Relaxed structures: MoVSeTe3

Sheets with different numbers of (100) layers were taken from layered MoVSeTe3, stacked as in the bulk. Indices refer to the conventional cell of the ordered crystal (C2/m). Each sheet stands free in vacuum, and its atoms and in-plane lattice relaxed.

A sheet of MoVSeTe3 (C2/m), 1 layer, spin-polarized, relaxed in rVV10:
6
Lattice="3.5285 0 0 0 6.1632 0 0 0 16.6287" pbc="T T F"
Te 1.764 1.058 6.507
Te 0 4.176 6.632
Mo 0 2.022 8.391
V 1.764 5.252 8.411
Se 1.764 1.046 9.997
Te 0 4.161 10.187

A sheet of MoVSeTe3 (C2/m), 2 layers, relaxed in rVV10:
12
Lattice="3.5382 0 0 0 6.1382 0 0 0 23.4183" pbc="T T F"
Te 1.769 1.043 6.462
Te 0 4.156 6.632
Mo 0 1.972 8.373
V 1.769 5.281 8.388
Se 1.769 1.034 10.001
Te 0 4.142 10.113
Te 1.769 5.291 13.305
Se 0 2.262 13.417
Mo 1.769 1.324 15.045
V 0 4.153 15.03
Te 1.769 5.278 16.786
Te 0 2.253 16.956

A sheet of MoVSeTe3 (C2/m), 3 layers, relaxed in rVV10:
18
Lattice="3.5433 0 0 0 6.1468 0 0 0 30.3034" pbc="T T F"
Te 1.772 1.053 6.448
Te 0 4.17 6.618
Mo 0 1.984 8.358
V 1.772 5.296 8.372
Se 1.772 1.044 9.982
Te 0 4.158 10.093
Te 1.772 5.293 13.277
Se 0 2.263 13.387
Mo 1.772 1.321 15.013
V 0 4.157 15.005
Te 1.772 5.284 16.745
Te 0 2.245 16.918
Te 0 4.345 20.215
Te 1.772 1.314 20.39
V 0 2.43 22.127
Mo 1.772 5.279 22.109
Se 0 4.336 23.741
Te 1.772 1.299 23.885

A sheet of MoVSeTe3 (C2/m), 4 layers, relaxed in rVV10:
24
Lattice="3.5473 0 0 0 6.1518 0 0 0 37.093" pbc="T T F"
Te 1.774 1.049 6.465
Te 0 4.168 6.633
Mo 0 1.98 8.373
V 1.774 5.294 8.387
Se 1.774 1.038 9.994
Te 0 4.156 10.107
Te 1.774 5.302 13.28
Se 0 2.27 13.393
Mo 1.774 1.327 15.017
V 0 4.168 15.009
Te 1.774 5.293 16.743
Te 0 2.253 16.916
Te 0 4.353 20.177
Te 1.774 1.313 20.35
V 0 2.438 22.084
Mo 1.774 5.279 22.076
Se 0 4.336 23.7
Te 1.774 1.304 23.813
Te 0 2.45 26.987
Se 1.774 5.568 27.099
V 1.774 1.312 28.706
Mo 0 4.626 28.72
Te 0 2.438 30.46
Te 1.774 5.557 30.628
